Relaxed structures: InGaO3

Biaxial strain was applied to InGaO3 in the (11-20) plane. Positive strain is tensile. The atoms and the rest of the lattice relaxed, so that the only stress is the imposed one.

InGaO3 (P63/mmc), relaxed in r2SCAN (VASP):
{"group": "P6_3/mmc", "cell": {"a": 3.329, "c": 12.071}, "sites": [["Ga", "2c", "1/3", "2/3", 0.25], ["In", "2a", 0, 0, 0], ["O", "2b", 0, 0, 0.25], ["O", "4f", "1/3", "2/3", 0.0874]]}

InGaO3 (P63/mmc), relaxed in optPBE-vdW (VASP):
{"group": "P6_3/mmc", "cell": {"a": 3.372, "c": 12.246}, "sites": [["Ga", "2c", "1/3", "2/3", 0.25], ["In", "2a", 0, 0, 0], ["O", "2b", 0, 0, 0.25], ["O", "4f", "1/3", "2/3", 0.0873]]}

InGaO3 (P63/mmc), -0.8% biaxial strain in the (11-20) plane, relaxed in r2SCAN (VASP):
{"group": "Cmcm", "cell": {"a": 3.357, "b": 5.719, "c": 11.975}, "sites": [["Ga", "4c", 0, 0.3326, 0.75], ["In", "4a", 0, 0, 0], ["O", "4c", 0, 0.0029, 0.25], ["O", "8f", 0, 0.3345, 0.5872]]}

InGaO3 (P63/mmc), -0.8% biaxial strain in the (11-20) plane, relaxed in PBEsol (VASP):
{"group": "Cmcm", "cell": {"a": 3.357, "b": 5.719, "c": 11.967}, "sites": [["Ga", "4c", 0, 0.3313, 0.75], ["In", "4a", 0, 0, 0], ["O", "4c", 0, 0.004, 0.25], ["O", "8f", 0, 0.3344, 0.5871]]}

InGaO3 (P63/mmc), -0.8% biaxial strain in the (11-20) plane, relaxed in optPBE-vdW (VASP):
{"group": "Cmcm", "cell": {"a": 3.399, "b": 5.794, "c": 12.148}, "sites": [["Ga", "4c", 0, 0.3314, 0.75], ["In", "4a", 0, 0, 0], ["O", "4c", 0, 0.0038, 0.25], ["O", "8f", 0, 0.3342, 0.5871]]}

InGaO3 (P63/mmc), +0.8% biaxial strain in the (11-20) plane, relaxed in r2SCAN (VASP):
{"group": "Cmcm", "cell": {"a": 3.302, "b": 5.811, "c": 12.168}, "sites": [["Ga", "4c", 0, 0.3363, 0.25], ["In", "4a", 0, 0, 0], ["O", "4c", 0, 0.0047, 0.25], ["O", "8f", 0, 0.3329, 0.0877]]}

InGaO3 (P63/mmc), +0.8% biaxial strain in the (11-20) plane, relaxed in PBEsol (VASP):
{"group": "Cmcm", "cell": {"a": 3.302, "b": 5.811, "c": 12.16}, "sites": [["Ga", "4c", 0, 0.335, 0.25], ["In", "4a", 0, 0, 0], ["O", "4c", 0, 0.0035, 0.25], ["O", "8f", 0, 0.3324, 0.0875]]}

InGaO3 (P63/mmc), +0.8% biaxial strain in the (11-20) plane, relaxed in optPBE-vdW (VASP):
{"group": "Cmcm", "cell": {"a": 3.346, "b": 5.887, "c": 12.344}, "sites": [["Ga", "4c", 0, 0.3351, 0.25], ["In", "4a", 0, 0, 0], ["O", "4c", 0, 0.0036, 0.25], ["O", "8f", 0, 0.3326, 0.0876]]}

InGaO3 (P63/mmc), +1.6% biaxial strain in the (11-20) plane, relaxed in r2SCAN (VASP):
{"group": "Cmcm", "cell": {"a": 3.279, "b": 5.858, "c": 12.265}, "sites": [["Ga", "4c", 0, 0.3368, 0.25], ["In", "4a", 0, 0, 0], ["O", "4c", 0, 0.007, 0.25], ["O", "8f", 0, 0.332, 0.0879]]}

InGaO3 (P63/mmc), +1.6% biaxial strain in the (11-20) plane, relaxed in PBEsol (VASP):
{"group": "Cmcm", "cell": {"a": 3.277, "b": 5.858, "c": 12.256}, "sites": [["Ga", "4c", 0, 0.3365, 0.25], ["In", "4a", 0, 0, 0], ["O", "4c", 0, 0.0067, 0.25], ["O", "8f", 0, 0.3317, 0.0878]]}

InGaO3 (P63/mmc), +1.6% biaxial strain in the (11-20) plane, relaxed in optPBE-vdW (VASP):
{"group": "Cmcm", "cell": {"a": 3.322, "b": 5.934, "c": 12.442}, "sites": [["Ga", "4c", 0, 0.3369, 0.25], ["In", "4a", 0, 0, 0], ["O", "4c", 0, 0.0069, 0.25], ["O", "8f", 0, 0.332, 0.0878]]}

InGaO3 (P63/mmc), +1.6% biaxial strain in the (11-20) plane, other dimensions held, relaxed in r2SCAN (VASP):
{"group": "Cmcm", "cell": {"a": 3.329, "b": 5.858, "c": 12.265}, "sites": [["Ga", "4c", 0, 0.3367, 0.25], ["In", "4a", 0, 0, 0], ["O", "4c", 0, 0.0049, 0.25], ["O", "8f", 0, 0.3332, 0.0876]]}

InGaO3 (P63/mmc), +1.6% biaxial strain in the (11-20) plane, other dimensions held, relaxed in PBEsol (VASP):
{"group": "Cmcm", "cell": {"a": 3.329, "b": 5.858, "c": 12.256}, "sites": [["Ga", "4c", 0, 0.3352, 0.25], ["In", "4a", 0, 0, 0], ["O", "4c", 0, 0.0035, 0.25], ["O", "8f", 0, 0.3326, 0.0874]]}

InGaO3 (P63/mmc), +1.6% biaxial strain in the (11-20) plane, other dimensions held, relaxed in optPBE-vdW (VASP):
{"group": "Cmcm", "cell": {"a": 3.372, "b": 5.934, "c": 12.442}, "sites": [["Ga", "4c", 0, 0.3354, 0.25], ["In", "4a", 0, 0, 0], ["O", "4c", 0, 0.0037, 0.25], ["O", "8f", 0, 0.3328, 0.0874]]}
